Relaxed structures: AlB2P3

Hydrostatic pressure was applied to AlB2P3. The atoms and the lattice relaxed at each pressure.

AlB2P3 (Cmcm), at 2 GPa, relaxed in rev-vdW-DF2 (Quantum ESPRESSO):
{"group": "Cmcm", "cell": {"a": 3.368, "b": 18.396, "c": 6.31}, "sites": [["Al", "4c", 0, 0.2803, 0.75], ["B", "4c", 0, 0.048, 0.25], ["B", "4c", 0, 0.3993, 0.25], ["P", "4c", 0, 0.0531, 0.75], ["P", "4c", 0, 0.2972, 0.25], ["P", "4c", 0, 0.4044, 0.75]]}

AlB2P3 (Cmcm), at 4 GPa, relaxed in rev-vdW-DF2 (Quantum ESPRESSO):
{"group": "Cmcm", "cell": {"a": 3.173, "b": 20.729, "c": 4.891}, "sites": [["Al", "4c", 0, 0.2897, 0.75], ["B", "4c", 0, 0.0376, 0.25], ["B", "4c", 0, 0.3974, 0.25], ["P", "4c", 0, 0.0533, 0.75], ["P", "4c", 0, 0.3033, 0.25], ["P", "4c", 0, 0.4115, 0.75]]}

AlB2P3 (Cmcm), at 8 GPa, relaxed in rev-vdW-DF2 (Quantum ESPRESSO):
{"group": "Cmcm", "cell": {"a": 3.132, "b": 20.608, "c": 4.833}, "sites": [["Al", "4c", 0, 0.2907, 0.75], ["B", "4c", 0, 0.0375, 0.25], ["B", "4c", 0, 0.397, 0.25], ["P", "4c", 0, 0.0534, 0.75], ["P", "4c", 0, 0.303, 0.25], ["P", "4c", 0, 0.4113, 0.75]]}
